Relaxed structures: Co2FeSi

In Co2FeSi, one Fe atom in 8 was replaced by Mn or Ni. All runs used one cell of 32 atoms, in which the atoms and the lattice relaxed.

Mn substituting for Fe in Co2FeSi (Fm-3m), 1 in 8, spin-polarized, relaxed in PBEsol (VASP):
{"group": "Fm-3m", "cell": {"a": 11.105}, "sites": [["Co", "32f", 0.1248, 0.1248, 0.3752], ["Co", "32f", 0.126, 0.126, 0.126], ["Fe", "4b", 0, 0, 0.5], ["Fe", "24d", 0, 0.25, 0.25], ["Mn", "4a", 0, 0, 0], ["Si", "8c", 0.25, 0.25, 0.25], ["Si", "24e", 0, 0, 0.249]]}
